Magnetic moments of Ba5Fe2RuO10 (I4/mmm)

The starting structure is that of Sr5Ni2BiO10 (I4/mmm), with Ni replaced by Fe, Bi replaced by Ru, and Sr replaced by Ba.

VASP relaxed the atoms and the lattice in PBE+U, with PBE PAW potentials (O, Fe_pv, Ru_pv, Ba_sv_GW), a 520 eV cutoff, Gaussian smearing of 0.05 eV, U = 5.3 eV on Fe d and 4×4×4 k-points along the computed cell's own vectors. r2SCAN was run once at that geometry, with no U, from the same starting spins. The spins are collinear and spin–orbit coupling is left out, so no moment has an orbital part. An atom's moment is the part within a sphere round it, so the atoms' moments needn't add up to the cell's. In a test, such moments on V to Ni lay typically 0.2 to 0.4 μB from measured ordered moments. In a test, a search of spin orders like the one below ended with antiparallel spins for three in four known antiferromagnets, and with parallel ones for seven in eight ferromagnets.

Computing times, on virtual CPUs of a shared Intel Xeon server
Method | k-points | Work | Runs | Total CPU time
PBE+U (VASP) | 4×4×4 | 1 cell of 18 atoms, relaxed | 10 | 4.2 h
r2SCAN (VASP) | 4×4×4 | 1 cell of 18 atoms, fixed geometry | 1 | 56 min
A total includes any relaxation, mostly from another method's geometry, and further runs for band edges, spin states, other properties or references, whose cells and meshes can differ.

A machine-learned potential finds that the relaxed structure, once disturbed, distorts and gains about 116 meV per atom or more. In a metal, r2SCAN tends to overstate moments. The PBE+U formation energy is against the pure elements, each relaxed by the same method but with no U on Fe. It includes the fitted corrections of Wang et al. (2021) that the Materials Project uses: −0.687 eV for each O and −2.256 eV for each Fe. In a test on known compounds, such values lay typically 0.05 eV per atom from measured enthalpies, and over 0.18 in one case of ten. It doesn't show whether the crystal is stable against other compounds.

The crystal is tetragonal (I4/mmm). Its 18-atom cell in POSCAR format:
Ba5Fe2RuO10
1.0
0 -5.5872 0
-5.5872 0 0
2.7936 -2.7936 -9.5523
O Fe Ru Ba
10 2 1 5
Direct
0.5 0 0.5
0 0.5 0.5
0.5 0.5 0.5
0 0 0.5
0.8655 0.1345 0.269
0.1345 0.8655 0.731
0.4053 0.5947 0.1894
0.5947 0.4053 0.8106
0 0.5 0
0.5 0 0
0.2351 0.7649 0.5298
0.7649 0.2351 0.4702
0.5 0.5 0
0 0 0
0.3542 0.1458 0.2917
0.8542 0.6458 0.2917
0.6458 0.8542 0.7083
0.1458 0.3542 0.7083

Spin moments in μB, in the same order of atoms:
PBE+U: 0.00 0.00 0.00 0.00 −0.15 0.15 0.08 0.07 0.03 0.03 4.13 −4.13 0.81 0.00 0.00 0.00 0.00 0.00
r2SCAN: 0.00 0.00 0.00 0.00 −0.22 0.22 0.11 0.11 0.03 0.03 3.83 −3.82 1.79 0.00 0.00 0.00 0.00 0.00

Net spin moment of the 18-atom cell: PBE+U gives 1.12 μB, r2SCAN gives 2.23 μB
Formation energy: PBE+U gives −2.315 eV/atom
Volume: PBE+U gives 16.57 Å³ per atom

In PBE+U the state given has antiparallel spins that don't cancel, and no gap or one of under 0.1 eV. Its spins started with sizes of 5 μB on Fe and 2 μB on Ru. The crystal was first relaxed from a start with parallel spins, and two other patterns of signs were then tried at that geometry. The lower lay 70 meV per atom of Fe or Ru below the first state, so it was relaxed in its turn and is the one given. The first had parallel spins, with a net moment of 11.13 μB for this cell. An order that wasn't tried may lie lower. The relaxation kept the symmetry of the atoms and their starting spins. Any distortions of under 0.02 Å were then averaged out. r2SCAN reached another spin state than PBE+U did.